Relaxed structures: K2CuLaCl6

Hydrostatic pressure was applied to K2CuLaCl6. The atoms and the lattice relaxed at each pressure.

K2CuLaCl6 (Fm-3m), unstable to distortion according to a learned potential, relaxed in PBEsol (VASP):
{"group": "Fm-3m", "cell": {"a": 10.379}, "sites": [["Cl", "24e", 0, 0, 0.2628], ["Cu", "4b", 0, 0, 0.5], ["K", "8c", 0.25, 0.25, 0.25], ["La", "4a", 0, 0, 0]]}

K2CuLaCl6 (Fm-3m), at 2 GPa, relaxed in PBEsol (VASP):
{"group": "Fm-3m", "cell": {"a": 10.197}, "sites": [["Cl", "24e", 0, 0, 0.2639], ["Cu", "4b", 0, 0, 0.5], ["K", "8c", 0.25, 0.25, 0.25], ["La", "4a", 0, 0, 0]]}

K2CuLaCl6 (Fm-3m), at 4 GPa, relaxed in PBEsol (VASP):
{"group": "Fm-3m", "cell": {"a": 10.053}, "sites": [["Cl", "24e", 0, 0, 0.2647], ["Cu", "4b", 0, 0, 0.5], ["K", "8c", 0.25, 0.25, 0.25], ["La", "4a", 0, 0, 0]]}

K2CuLaCl6 (Fm-3m), at 6 GPa, relaxed in PBEsol (VASP):
{"group": "Fm-3m", "cell": {"a": 9.934}, "sites": [["Cl", "24e", 0, 0, 0.2652], ["Cu", "4b", 0, 0, 0.5], ["K", "8c", 0.25, 0.25, 0.25], ["La", "4a", 0, 0, 0]]}

K2CuLaCl6 (Fm-3m), at 8 GPa, relaxed in PBEsol (VASP):
{"group": "Fm-3m", "cell": {"a": 9.832}, "sites": [["Cl", "24e", 0, 0, 0.2656], ["Cu", "4b", 0, 0, 0.5], ["K", "8c", 0.25, 0.25, 0.25], ["La", "4a", 0, 0, 0]]}
